Relaxed structures: HfNb2VC4

One point defect at a time was put into HfNb2VC4: C vacancy (next to 3 Hf and 3 Nb); V vacancy. The perfect cell has 32 atoms. Its lattice was held, and the atoms relaxed.

A neutral C vacancy (next to 3 Hf and 3 Nb) in HfNb2VC4 (R3m), 32-atom cell, relaxed in PBE:
{"group": "R3m", "cell": {"a": 6.305, "c": 30.709}, "sites": [["C", "3a", 0, 0, 0.1223], ["C", "3a", 0, 0, 0.3792], ["C", "3a", 0, 0, 0.8736], ["C", "9b", 0.1669, 0.3337, 0.4554], ["C", "9b", 0.1675, 0.335, 0.9578], ["C", "9b", 0.1675, 0.3351, 0.7138], ["C", "9b", 0.1677, 0.3354, 0.2067], ["Hf", "3a", 0, 0, 0.0016], ["Hf", "9b", 0.0048, 0.5024, 0.0043], ["Nb", "3a", 0, 0, 0.2502], ["Nb", "3a", 0, 0, 0.4961], ["Nb", "9b", 0.1676, 0.3352, 0.8308], ["Nb", "9b", 0.172, 0.3439, 0.5807], ["V", "3a", 0, 0, 0.7517], ["V", "9b", 0.0104, 0.5052, 0.7509]]}

A neutral V vacancy in HfNb2VC4 (R3m), 32-atom cell, relaxed in PBE:
{"group": "R3m", "cell": {"a": 6.305, "c": 30.709}, "sites": [["C", "3a", 0, 0, 0.1245], ["C", "3a", 0, 0, 0.3726], ["C", "3a", 0, 0, 0.6217], ["C", "3a", 0, 0, 0.8808], ["C", "9b", 0.0006, 0.5003, 0.3731], ["C", "9b", 0.008, 0.504, 0.6232], ["C", "9b", 0.1676, 0.3352, 0.4576], ["C", "9b", 0.1744, 0.3488, 0.2138], ["Hf", "3a", 0, 0, 0.5004], ["Hf", "9b", 0.1677, 0.3354, 0.8382], ["Nb", "3a", 0, 0, 0.7484], ["Nb", "3a", 0, 0, 0.9982], ["Nb", "9b", 0.0011, 0.5005, 0.7488], ["Nb", "9b", 0.0049, 0.5024, 0.9954], ["V", "9b", 0.01, 0.505, 0.2505]]}
